Relaxed structures: CdSn5O6

The amount of N in CdSn5O6 was varied, by putting it in place of one O atom (site 2 of 4) in cells of 24 and 12 atoms. In each cell the atoms and the lattice relaxed.

CdSn5O6 (Pmm2), relaxed in PBE+D3(BJ) (Quantum ESPRESSO):
{"group": "Pmm2", "cell": {"a": 3.84, "b": 11.408, "c": 4.656}, "sites": [["Cd", "1d", 0.5, 0.5, 0.7281], ["O", "1b", 0, 0.5, 0.977], ["O", "1c", 0.5, 0, 0.0193], ["O", "2g", 0, 0.1661, 0.0095], ["O", "2h", 0.5, 0.3257, 0.0033], ["Sn", "1a", 0, 0, 0.2656], ["Sn", "2g", 0, 0.3407, 0.2297], ["Sn", "2h", 0.5, 0.1643, 0.7625]]}

N substituting for O (site 2 of 4) in CdSn5O6 (Pmm2), 8.33% N, relaxed in PBE+D3(BJ) (Quantum ESPRESSO):
24
Lattice="-3.8153 -0.2146 -4.697 3.8153 -0.2146 -4.697 0 -11.5068 -0.5291" pbc="T T T"
N 0 -2.348 -9.331
Sn 0 -8.131 -8.83
Sn 0 -4.339 -8.445
Sn 0 -0.486 -8.167
Sn -1.911 -9.858 -6.38
Sn 1.911 -9.858 -6.38
Cd -1.89 -5.815 -6.166
Cd 1.89 -5.815 -6.166
Sn -1.921 -2.057 -5.74
Sn 1.921 -2.057 -5.74
O 0 -9.81 -5.258
O -1.935 -7.976 -5.293
O 1.935 -7.976 -5.293
O -1.855 -11.674 -5.117
O 1.855 -11.674 -5.117
O 0 -5.99 -4.958
O -1.844 -3.993 -4.74
O 1.844 -3.993 -4.74
O 0 -2.117 -4.503
Sn 0 -7.942 -4.109
Sn 0 -4.206 -3.705
Sn 0 -0.171 -3.442
O 0 -9.683 -0.552
O 0 -5.693 -0.299

N substituting for O (site 2 of 4) in CdSn5O6 (Pmm2), 16.7% N, relaxed in PBE+D3(BJ) (Quantum ESPRESSO):
12
Lattice="-3.6214 0 0 0 -0.5052 -4.7571 0 -12.1074 -1.188" pbc="T T T"
O -1.811 -12.54 -5.731
O 0 -10.661 -5.647
Sn 0 -8.59 -4.65
N 0 -2.542 -4.517
Sn 0 -4.765 -4.222
Sn 0 -0.59 -3.366
Sn -1.811 -10.112 -2.14
Cd -1.811 -5.911 -1.989
O -1.811 -8.138 -1.18
Sn -1.811 -1.805 -0.941
O 0 -6.052 -0.647
O -1.811 -3.969 -0.641
